Relaxed structures: Co4Pt5

In Co4Pt5, every Co atom was replaced by Mn or Ir. Each began in the structure of Co4Pt5, and the atoms and the lattice relaxed within its symmetry.

Mn4Pt5 (I4/mmm), spin-polarized, relaxed in r2SCAN (VASP):
{"group": "I4/mmm", "cell": {"a": 8.481, "c": 3.779}, "sites": [["Mn", "8h", 0.1653, 0.1653, 0.5], ["Pt", "2a", 0, 0, 0], ["Pt", "8i", 0, 0.3293, 0]]}

Ir4Pt5 (I4/mmm), relaxed in r2SCAN (VASP):
{"group": "I4/mmm", "cell": {"a": 8.289, "c": 3.891}, "sites": [["Ir", "8h", 0.166, 0.166, 0.5], ["Pt", "2a", 0, 0, 0], ["Pt", "8i", 0, 0.3297, 0]]}

Ir4Pt5 (I4/mmm), held on the lattice of Co4Pt5, relaxed in PBEsol (Quantum ESPRESSO):
{"group": "I4/mmm", "cell": {"a": 8.043, "c": 3.672}, "sites": [["Ir", "8h", 0.1662, 0.1662, 0.5], ["Pt", "2a", 0, 0, 0], ["Pt", "8i", 0, 0.3309, 0]]}

Ir4Pt5 (I4/mmm), held on the lattice of Co4Pt5, relaxed in r2SCAN (VASP):
{"group": "I4/mmm", "cell": {"a": 8.146, "c": 3.698}, "sites": [["Ir", "8h", 0.1661, 0.1661, 0.5], ["Pt", "2a", 0, 0, 0], ["Pt", "8i", 0, 0.3307, 0]]}
